Crystal record: In5GaTeSe5 (Cm)

The starting structure is that of InSe (R3m), with 1/6 of the In replaced by Ga and 1/6 of the Se replaced by Te in one ordered arrangement.

How was it computed?
VASP relaxed the cell in HSE06+D3, with PBE PAW potentials (Ga_d, Se, In_d, Te_GW), a 450 eV cutoff, Gaussian smearing of 0.02 eV, 25% exact exchange screened at 0.2 1/Å, Pulay mixing, and energies, forces and stresses corrected to twice the k-points along each axis by r2SCAN's change. A copy was also relaxed with r2SCAN+D3(BJ) (our DFT code).

Computing times, on virtual CPUs of a shared AMD EPYC server
Method | k-points | One run
HSE06+D3 (VASP) | 3×2×3 | not given
r2SCAN+D3(BJ) (our DFT code) | 6×3×6 | 1.7 min on 2 CPUs
SCAN (VASP) | 6×3×6 | not given
TASK (VASP) | 6×3×6 | not given
HISS (our DFT code) | 4×2×4 | 2.4 min on 2 CPUs
One run is the wall time to compute the 12-atom cell from scratch, at fixed geometry with those k-points, plus any analysis of its bands, orbitals and charges, which differs between methods. Semilocal runs correct the energies, forces and stresses of HSE06+D3 (VASP) and HISS (our DFT code) for a coarse k-mesh, and a single run's time leaves them out.

Spin-orbit coupling is left out of the properties listed below, though the crystal holds Te. HSE06+D3 (VASP): In tests on layered crystals, this functional mostly had a layer's own lattice within 1%, but put the layers 2 to 3% too far apart. The HSE06+D3 k-mesh is coarse, which can put its gap about 0.1 eV off.

Where are the atoms?
Monoclinic, Cm (No. 8), with a = 20.757 Å, b = 4.029 Å, c = 9.874 Å, β = 117.8°
Ga 2a (0.9981, 0, 0.004)
Se 2a (0.5772, 0, 0.037), 2a (0.4527, 0, 0.365), 2a (0.9253, 0, 0.721), 2a (0.2558, 0, 0.370), 2a (0.1133, 0, 0.700)
In 2a (0.9315, 0, 0.175), 2a (0.2563, 0, 0.839), 2a (0.3339, 0, 0.674), 2a (0.5947, 0, 0.515), 2a (0.6667, 0, 0.338)
Te 2a (0.7789, 0, 0.051)

What is known of its stability?
At 0 K, rVV10 in our DFT code finds no imaginary vibration at the zone centre.

What does the calculation predict?
Property | HSE06+D3 | r2SCAN+D3(BJ)
Band gap (eV) | 1.17 | 0.78
Formation energy (eV/atom) | n/a | −0.610
Volume per atom (Å³) | 30.44 | 29.92

In HSE06+D3 the gap is direct. Local-orbital LDA in the program CP2K disagrees on the band gap, giving 0.21 eV. PBEsol+D3(BJ) in the program GPAW disagrees on the band gap, giving 0.34 eV.